Computed properties of Cd2SnSiP4 (Ama2)

This crystal was modelled from Hg2SnSiP4 (I-4) by rearranging the Sn and Hg atoms into a pattern of space group Ama2, then replacing Hg by Cd.

How was it computed?
Structure relaxed by r2SCAN in the program VASP. Also run on that structure: the hybrid HSE06 (VASP). Relaxed separately: PBEsol (VASP).

Computing times, on virtual CPUs of a shared Intel Xeon server
Method | k-points | One run
r2SCAN (VASP) | 4×4×3 | 3.8 min on 2 CPUs
PBEsol (VASP) | 4×4×3 | 5.4 min on 1 CPU
mBJ (VASP) | 4×4×3 | 9.1 min on 1 CPU
PBE0 (VASP) | 2×2×2 | 2.2 min on 12 CPUs
HSE06 (VASP) | 2×2×2 | 3.1 min on 12 CPUs
One run is the wall time to compute the 16-atom cell from scratch, at fixed geometry with those k-points, plus any analysis of its bands, orbitals and charges, which differs between methods.

The formation energy's elemental references include orthorhombic P.

Where are the atoms?
The crystal is orthorhombic (Ama2). Its primitive cell in POSCAR format:
Cd2SnSiP4
1.0
-2.8981 2.8981 5.573
2.8981 -2.8981 5.573
5.7992 5.7992 0
Si P Sn Cd
2 8 2 4
Direct
0.5158 0.9846 0.25
0.9846 0.5158 0.75
0.3779 0.8888 0.0248
0.8888 0.3779 0.5248
0.8438 0.8921 0.25
0.3414 0.3885 0.75
0.3779 0.8888 0.4752
0.8888 0.3779 0.9752
0.3885 0.3414 0.25
0.8921 0.8438 0.75
0.5083 0.5083 0
0.5083 0.5083 0.5
0.9925 0.9925 0.5
0.9925 0.9925 0
0.9881 0.5109 0.25
0.5109 0.9881 0.75

What does the calculation predict?
Property | Method and value
Band gap (eV) | r2SCAN gives 0.00, HSE06 gives 0.24, PBEsol gives 0.00
Formation energy (eV/atom) | r2SCAN gives −0.173, PBEsol gives −0.098
Volume per atom (Å³) | r2SCAN gives 23.42, PBEsol gives 23.05

It has no band gap in r2SCAN.

What is known of its stability?
At 0 K, the machine-learned potential PET-MAD-S 1.6 finds no imaginary vibration in a supercell of 64 atoms.